Relaxed structures: WMoS2Se2

One point defect at a time was put into WMoS2Se2: W-on-Se antisite (next to 3 Mo); Mo vacancy; Cu interstitial. The perfect cell has 24 atoms. Its lattice was held, and the atoms relaxed.

WMoS2Se2 (P3m1), relaxed in rev-vdW-DF2 (VASP):
{"group": "P3m1", "cell": {"a": 3.234, "c": 12.732}, "sites": [["Mo", "1c", "2/3", "1/3", 0.24], ["S", "1b", "1/3", "2/3", 0.1195], ["S", "1c", "2/3", "1/3", 0.8812], ["Se", "1b", "1/3", "2/3", 0.3745], ["Se", "1c", "2/3", "1/3", 0.6247], ["W", "1b", "1/3", "2/3", 0.76]]}

A neutral W-on-Se antisite (next to 3 Mo) in WMoS2Se2 (P3m1), 24-atom cell, spin-polarized, relaxed in rev-vdW-DF2 (VASP):
{"group": "P3m1", "cell": {"a": 6.469, "c": 12.732}, "sites": [["Mo", "1a", 0, 0, 0.2426], ["Mo", "3d", 0.5041, 0.0082, 0.2417], ["S", "1a", 0, 0, 0.8779], ["S", "1c", "2/3", "1/3", 0.1185], ["S", "3d", 0.0012, 0.5006, 0.8781], ["S", "3d", 0.1655, 0.3309, 0.1221], ["Se", "1a", 0, 0, 0.6209], ["Se", "3d", 0.1648, 0.3296, 0.3789], ["Se", "3d", 0.5015, 0.0031, 0.6211], ["W", "1c", "2/3", "1/3", 0.3881], ["W", "1c", "2/3", "1/3", 0.758], ["W", "3d", 0.1664, 0.3327, 0.7562]]}

A neutral Mo vacancy in WMoS2Se2 (P3m1), 24-atom cell, spin-polarized, relaxed in rev-vdW-DF2 (VASP):
{"group": "P3m1", "cell": {"a": 6.469, "c": 12.732}, "sites": [["Mo", "3d", 0.0061, 0.5031, 0.2318], ["S", "1a", 0, 0, 0.8832], ["S", "1c", "2/3", "1/3", 0.1147], ["S", "3d", 0.0009, 0.5005, 0.8836], ["S", "3d", 0.161, 0.3221, 0.1237], ["Se", "1a", 0, 0, 0.6267], ["Se", "1c", "2/3", "1/3", 0.3656], ["Se", "3d", 0.169, 0.338, 0.3739], ["Se", "3d", 0.5004, 0.0008, 0.627], ["W", "1c", "2/3", "1/3", 0.763], ["W", "3d", 0.1667, 0.3333, 0.7622]]}

A neutral Cu interstitial in WMoS2Se2 (P3m1), 24-atom cell, relaxed in rev-vdW-DF2 (VASP):
{"group": "P3m1", "cell": {"a": 6.469, "c": 12.732}, "sites": [["Cu", "1c", "2/3", "1/3", 0.0393], ["Mo", "1c", "2/3", "1/3", 0.2509], ["Mo", "3d", 0.1721, 0.3442, 0.2513], ["S", "1b", "1/3", "2/3", 0.1264], ["S", "1c", "2/3", "1/3", 0.8711], ["S", "3d", 0.1666, 0.3333, 0.878], ["S", "3d", 0.3203, 0.1601, 0.1307], ["Se", "1b", "1/3", "2/3", 0.3904], ["Se", "1c", "2/3", "1/3", 0.6211], ["Se", "3d", 0.1671, 0.3343, 0.6198], ["Se", "3d", 0.3342, 0.1671, 0.3852], ["W", "1b", "1/3", "2/3", 0.7562], ["W", "3d", 0.3289, 0.1645, 0.7555]]}
